AgIr2Cu (P4/mmm)

This crystal was built from RuIr2Cu (P4/mmm) by replacing Ru by Ag.

r2SCAN: meta-GGA DFT (our DFT code), gave the structure
HSE06: hybrid DFT (our DFT code), relaxed for itself

Computing times, on virtual CPUs of a shared AMD EPYC server
Method | k-points | One run
r2SCAN (our DFT code) | 13×13×5 | 26 s on 1 CPU
OFR2 (VASP) | 13×13×5 | not given
r2SCAN+rVV10 (VASP) | 13×13×5 | not given
HSE06 (our DFT code) | 11×11×4 | 64 s on 4 CPUs
HSEsol (our DFT code) | 11×11×4 | 68 s on 4 CPUs
PBEsol+DMFT (w2dynamics) | 22×22×8 | not given
One run is the wall time to compute the 4-atom cell from scratch, at fixed geometry with those k-points, plus any analysis of its bands, orbitals and charges, which differs between methods. DMFT's k-points and times are for primitive cells, which can have fewer atoms, and one run covers its bands and all the iterations of its loop.

The plasma energy is the unscreened one, from the bands' slopes on the Fermi surface, which was sampled on a fine grid of its own, and not on the k-mesh. It is not the plasmon's energy, which is shifted by transitions between bands. Among metals that have been measured, Drude fits to optical data mostly come within 10% of such values for simple and noble metals. They are up to about 40% lower for transition metals and their compounds, and lower still for strongly correlated ones. The mean over directions is a root mean square, and can be far from the value in any one direction: here the values in the basal plane and along c differ by a factor of up to 1.7. Spin-orbit coupling can matter with Ir: in tests on metals with 5d elements, it lowered the plasma energy by 5% typically and 17% at most. The resistivity is only the part that phonons cause in a perfect, ordered crystal, by the Boltzmann equation with harmonic phonons and no thermal expansion. In tests, half of 74 compounds measured 1.1 to 2 times r2SCAN's value, or 1.2 to 2.1 times PBEsol's, in part from their defects. A quarter measured more, carbides often several times as much, and a few about a third less than was computed. Spin-orbit coupling is left out, and can matter with Ir: in tests with Ta, W, Re, Ir and Pt, leaving it out put the resistivity 4 to 36% low. With a mean free path under about 3 nm a real metal's resistivity begins to saturate. That is left out, and may be why PBEsol puts titanium's and vanadium's about 25% high. Vanadium's is 60% high in r2SCAN, which makes its coupling too strong. The mean over directions is the inverse of the mean conductivity, and is near a polycrystal's value. HSE06 tends to make a metal's bands too wide and its moments too large, so a GGA is often nearer to measurement.

data_AgIr2Cu
_symmetry_space_group_name_H-M 'P4/mmm'
_symmetry_Int_Tables_number 123
_cell_length_a 2.659
_cell_length_b 2.659
_cell_length_c 8.138
_cell_angle_alpha 90
_cell_angle_beta 90
_cell_angle_gamma 90
loop_
_atom_site_label
_atom_site_fract_x
_atom_site_fract_y
_atom_site_fract_z
Cu1 0 0 0.5
Ag1 0 0 0
Ir1 0.5 0.5 0.2733

At 0 K, r2SCAN finds no imaginary vibration in a supercell of 200 atoms, though HSE06 finds it unstable against strain. In r2SCAN it is unstable against its elements.

Property | Method and value
Formation energy (eV/atom) | r2SCAN gives 0.431, HSE06 gives 0.547
Volume per atom (Å³) | r2SCAN gives 14.38, HSE06 gives 14.38
Resistivity from phonons at 300 K (mean over directions), in μΩ cm | r2SCAN gives 24.3
Drude plasma energy (mean over directions), in eV | r2SCAN gives 6.90

It has no band gap in r2SCAN, and the states at the Fermi level are mainly Ir d. It has none in HSE06 or HSEsol either. Dynamical mean-field theory (PBEsol+DMFT in w2dynamics; U = 9.4 eV and J = 0.98 eV on Cu d) describes the paramagnet at 600 K. Such results depend on U and J. The paramagnet is a Fermi liquid. It has a mass enhancement of 1.0 and no large unscreened d moment.